Relaxed structures: TiCo2Ga

In TiCo2Ga, every Co atom was replaced by Cu, Ru or Ir. Each began in the structure of TiCo2Ga, and the atoms and the lattice relaxed within its symmetry.

TiCo2Ga (Fm-3m), spin-polarized, relaxed in r2SCAN (VASP):
{"group": "Fm-3m", "cell": {"a": 5.795}, "sites": [["Co", "8c", 0.25, 0.25, 0.25], ["Ga", "4b", 0, 0, 0.5], ["Ti", "4a", 0, 0, 0]]}

TiCo2Ga (Fm-3m), spin-polarized, relaxed in AM05 (VASP):
{"group": "Fm-3m", "cell": {"a": 5.743}, "sites": [["Co", "8c", 0.25, 0.25, 0.25], ["Ga", "4b", 0, 0, 0.5], ["Ti", "4a", 0, 0, 0]]}

TiCo2Ga (Fm-3m), spin-polarized, relaxed in GAM (VASP):
{"group": "Fm-3m", "cell": {"a": 5.837}, "sites": [["Co", "8c", 0.25, 0.25, 0.25], ["Ga", "4b", 0, 0, 0.5], ["Ti", "4a", 0, 0, 0]]}

TiCu2Ga (Fm-3m), relaxed in r2SCAN (VASP):
{"group": "Fm-3m", "cell": {"a": 5.967}, "sites": [["Cu", "8c", 0.25, 0.25, 0.25], ["Ga", "4b", 0, 0, 0.5], ["Ti", "4a", 0, 0, 0]]}

TiCu2Ga (Fm-3m), relaxed in GAM (VASP):
{"group": "Fm-3m", "cell": {"a": 6.06}, "sites": [["Cu", "8c", 0.25, 0.25, 0.25], ["Ga", "4b", 0, 0, 0.5], ["Ti", "4a", 0, 0, 0]]}

TiCu2Ga (Fm-3m), relaxed in LDA (SIESTA):
{"group": "Fm-3m", "cell": {"a": 5.864}, "sites": [["Cu", "8c", 0.25, 0.25, 0.25], ["Ga", "4b", 0, 0, 0.5], ["Ti", "4a", 0, 0, 0]]}

TiRu2Ga (Fm-3m), relaxed in r2SCAN (VASP):
{"group": "Fm-3m", "cell": {"a": 6.067}, "sites": [["Ga", "4b", 0, 0, 0.5], ["Ru", "8c", 0.25, 0.25, 0.25], ["Ti", "4a", 0, 0, 0]]}

TiRu2Ga (Fm-3m), relaxed in PBEsol (Quantum ESPRESSO):
{"group": "Fm-3m", "cell": {"a": 6.029}, "sites": [["Ga", "4b", 0, 0, 0.5], ["Ru", "8c", 0.25, 0.25, 0.25], ["Ti", "4a", 0, 0, 0]]}

TiRu2Ga (Fm-3m), relaxed in GAM (VASP):
{"group": "Fm-3m", "cell": {"a": 6.099}, "sites": [["Ga", "4b", 0, 0, 0.5], ["Ru", "8c", 0.25, 0.25, 0.25], ["Ti", "4a", 0, 0, 0]]}

TiIr2Ga (Fm-3m), unstable to distortion according to a learned potential, relaxed in r2SCAN (VASP):
{"group": "Fm-3m", "cell": {"a": 6.137}, "sites": [["Ga", "4b", 0, 0, 0.5], ["Ir", "8c", 0.25, 0.25, 0.25], ["Ti", "4a", 0, 0, 0]]}

TiIr2Ga (Fm-3m), unstable to distortion according to a learned potential, relaxed in AM05 (VASP):
{"group": "Fm-3m", "cell": {"a": 6.094}, "sites": [["Ga", "4b", 0, 0, 0.5], ["Ir", "8c", 0.25, 0.25, 0.25], ["Ti", "4a", 0, 0, 0]]}

TiIr2Ga (Fm-3m), unstable to distortion according to a learned potential, relaxed in GAM (VASP):
{"group": "Fm-3m", "cell": {"a": 6.152}, "sites": [["Ga", "4b", 0, 0, 0.5], ["Ir", "8c", 0.25, 0.25, 0.25], ["Ti", "4a", 0, 0, 0]]}

TiRu2Ga (Fm-3m), held on the lattice of TiCo2Ga, relaxed in r2SCAN (VASP):
{"group": "Fm-3m", "cell": {"a": 5.794}, "sites": [["Ga", "4b", 0, 0, 0.5], ["Ru", "8c", 0.25, 0.25, 0.25], ["Ti", "4a", 0, 0, 0]]}

TiRu2Ga (Fm-3m), held on the lattice of TiCo2Ga, relaxed in PBEsol (Quantum ESPRESSO):
{"group": "Fm-3m", "cell": {"a": 5.748}, "sites": [["Ga", "4b", 0, 0, 0.5], ["Ru", "8c", 0.25, 0.25, 0.25], ["Ti", "4a", 0, 0, 0]]}

TiRu2Ga (Fm-3m), held on the lattice of TiCo2Ga, relaxed in GAM (VASP):
{"group": "Fm-3m", "cell": {"a": 5.837}, "sites": [["Ga", "4b", 0, 0, 0.5], ["Ru", "8c", 0.25, 0.25, 0.25], ["Ti", "4a", 0, 0, 0]]}

TiRu2Ga (Fm-3m), held on the lattice of TiCo2Ga, relaxed in LDA (SIESTA):
{"group": "Fm-3m", "cell": {"a": 5.694}, "sites": [["Ga", "4b", 0, 0, 0.5], ["Ru", "8c", 0.25, 0.25, 0.25], ["Ti", "4a", 0, 0, 0]]}
